Relaxed structures: MnNiPdO6

In MnNiPdO6, every O atom was replaced by S or Se. Each began in the structure of MnNiPdO6, and the atoms and the lattice relaxed within its symmetry.

MnNiPdO6 (P312), spin-polarized, relaxed in SCAN+rVV10 (VASP):
{"group": "P312", "cell": {"a": 4.999, "c": 4.323}, "sites": [["Mn", "1a", 0, 0, 0], ["Ni", "1c", "1/3", "2/3", 0], ["O", "6l", 0.0166, 0.3366, 0.2213], ["Pd", "1e", "2/3", "1/3", 0]]}

MnNiPdS6 (P312), spin-polarized, not the ground state, relaxed in rVV10 (our DFT code) (doubtful: it relaxed to a cell whose proportions differ from the given one's by over 8%):
{"group": "P312", "cell": {"a": 6.023, "c": 5.042}, "sites": [["Mn", "1a", 0, 0, 0], ["Ni", "1c", "1/3", "2/3", 0], ["Pd", "1e", "2/3", "1/3", 0], ["S", "6l", 0.0147, 0.3362, 0.2472]]}

MnNiPdS6 (P312), spin-polarized, not the ground state, relaxed in SCAN+rVV10 (VASP):
{"group": "P312", "cell": {"a": 5.86, "c": 5.471}, "sites": [["Mn", "1a", 0, 0, 0], ["Ni", "1c", "1/3", "2/3", 0], ["Pd", "1e", "2/3", "1/3", 0], ["S", "6l", 0.0148, 0.341, 0.2283]]}

MnNiPdSe6 (P312), spin-polarized, not the ground state, relaxed in rVV10 (our DFT code):
{"group": "P312", "cell": {"a": 6.388, "c": 5.195}, "sites": [["Mn", "1a", 0, 0, 0], ["Ni", "1c", "1/3", "2/3", 0], ["Pd", "1e", "2/3", "1/3", 0], ["Se", "6l", 0.0144, 0.336, 0.2542]]}

MnNiPdSe6 (P312), spin-polarized, not the ground state, relaxed in SCAN+rVV10 (VASP):
{"group": "P312", "cell": {"a": 6.252, "c": 5.266}, "sites": [["Mn", "1a", 0, 0, 0], ["Ni", "1c", "1/3", "2/3", 0], ["Pd", "1e", "2/3", "1/3", 0], ["Se", "6l", 0.0124, 0.3397, 0.2468]]}
